Relaxed structures: UPS

In UPS, every S atom was replaced by O, Se or Te. Each began in the structure of UPS, and the atoms and the lattice relaxed within its symmetry.

UPS (P4/nmm), spin-polarized, relaxed in PBEsol+U (VASP):
{"group": "P4/nmm", "origin": 2, "cell": {"a": 3.81, "c": 8.082}, "sites": [["P", "2a", 0.25, 0.75, 0], ["S", "2c", 0.25, 0.25, 0.3682], ["U", "2c", 0.25, 0.25, 0.7317]]}

UPS (P4/nmm), spin-polarized, relaxed in BEEF-vdW (VASP):
{"group": "P4/nmm", "origin": 2, "cell": {"a": 3.789, "c": 8.18}, "sites": [["P", "2a", 0.25, 0.75, 0], ["S", "2c", 0.25, 0.25, 0.367], ["U", "2c", 0.25, 0.25, 0.7285]]}

UPS (P4/nmm), spin-polarized, relaxed in HSE06 (our DFT code) (doubtful):
{"group": "P4/nmm", "origin": 2, "cell": {"a": 3.779, "c": 8.345}, "sites": [["P", "2a", 0.25, 0.75, 0], ["S", "2c", 0.25, 0.25, 0.3712], ["U", "2c", 0.25, 0.25, 0.7299]]}

UPO (P4/nmm), spin-polarized, relaxed in PBEsol+U (VASP):
{"group": "P4/nmm", "origin": 2, "cell": {"a": 3.47, "c": 7.536}, "sites": [["O", "2c", 0.25, 0.25, 0.3776], ["P", "2a", 0.25, 0.75, 0], ["U", "2c", 0.25, 0.25, 0.6949]]}

UPO (P4/nmm), spin-polarized, relaxed in BEEF-vdW (VASP):
{"group": "P4/nmm", "origin": 2, "cell": {"a": 3.469, "c": 7.566}, "sites": [["O", "2c", 0.25, 0.25, 0.3852], ["P", "2a", 0.25, 0.75, 0], ["U", "2c", 0.25, 0.25, 0.6954]]}

UPO (P4/nmm), spin-polarized, relaxed in r2SCAN (our DFT code):
{"group": "P4/nmm", "origin": 2, "cell": {"a": 3.471, "c": 7.619}, "sites": [["O", "2c", 0.25, 0.25, 0.3883], ["P", "2a", 0.25, 0.75, 0], ["U", "2c", 0.25, 0.25, 0.695]]}

UPO (P4/nmm), spin-polarized, relaxed in HSE06 (our DFT code) (doubtful):
{"group": "P4/nmm", "origin": 2, "cell": {"a": 3.466, "c": 7.664}, "sites": [["O", "2c", 0.25, 0.25, 0.3873], ["P", "2a", 0.25, 0.75, 0], ["U", "2c", 0.25, 0.25, 0.6954]]}

UPSe (P4/nmm), spin-polarized, unstable to distortion according to a learned potential, relaxed in PBEsol (our DFT code):
{"group": "P4/nmm", "origin": 2, "cell": {"a": 3.827, "c": 8.092}, "sites": [["P", "2a", 0.25, 0.75, 0], ["Se", "2c", 0.25, 0.25, 0.3648], ["U", "2c", 0.25, 0.25, 0.7396]]}

UPSe (P4/nmm), spin-polarized, unstable to distortion according to a learned potential, relaxed in PBEsol+U (VASP):
{"group": "P4/nmm", "origin": 2, "cell": {"a": 3.903, "c": 8.355}, "sites": [["P", "2a", 0.25, 0.75, 0], ["Se", "2c", 0.25, 0.25, 0.3717], ["U", "2c", 0.25, 0.25, 0.7472]]}

UPSe (P4/nmm), spin-polarized, unstable to distortion according to a learned potential, relaxed in BEEF-vdW (VASP):
{"group": "P4/nmm", "origin": 2, "cell": {"a": 3.897, "c": 8.543}, "sites": [["P", "2a", 0.25, 0.75, 0], ["Se", "2c", 0.25, 0.25, 0.3681], ["U", "2c", 0.25, 0.25, 0.7475]]}

UPSe (P4/nmm), spin-polarized, unstable to distortion according to a learned potential, relaxed in HSE06 (our DFT code):
{"group": "P4/nmm", "origin": 2, "cell": {"a": 3.911, "c": 8.336}, "sites": [["P", "2a", 0.25, 0.75, 0], ["Se", "2c", 0.25, 0.25, 0.3686], ["U", "2c", 0.25, 0.25, 0.7489]]}

UPTe (P4/nmm), spin-polarized, unstable to distortion according to a learned potential, relaxed in PBEsol+U (VASP) (doubtful):
{"group": "P4/nmm", "origin": 2, "cell": {"a": 4.077, "c": 8.661}, "sites": [["P", "2a", 0.25, 0.75, 0], ["Te", "2c", 0.25, 0.25, 0.3755], ["U", "2c", 0.25, 0.25, 0.7678]]}

UPTe (P4/nmm), spin-polarized, unstable to distortion according to a learned potential, relaxed in N12 (VASP):
{"group": "P4/nmm", "origin": 2, "cell": {"a": 4.063, "c": 8.055}, "sites": [["P", "2a", 0.25, 0.75, 0], ["Te", "2c", 0.25, 0.25, 0.371], ["U", "2c", 0.25, 0.25, 0.7778]]}

UPTe (P4/nmm), spin-polarized, unstable to distortion according to a learned potential, relaxed in BEEF-vdW (VASP) (doubtful):
{"group": "P4/nmm", "origin": 2, "cell": {"a": 4.174, "c": 8.439}, "sites": [["P", "2a", 0.25, 0.75, 0], ["Te", "2c", 0.25, 0.25, 0.3705], ["U", "2c", 0.25, 0.25, 0.7742]]}

UPTe (P4/nmm), spin-polarized, unstable to distortion according to a learned potential, relaxed in HSE06 (our DFT code) (doubtful):
{"group": "P4/nmm", "origin": 2, "cell": {"a": 4.081, "c": 8.715}, "sites": [["P", "2a", 0.25, 0.75, 0], ["Te", "2c", 0.25, 0.25, 0.3715], ["U", "2c", 0.25, 0.25, 0.7704]]}
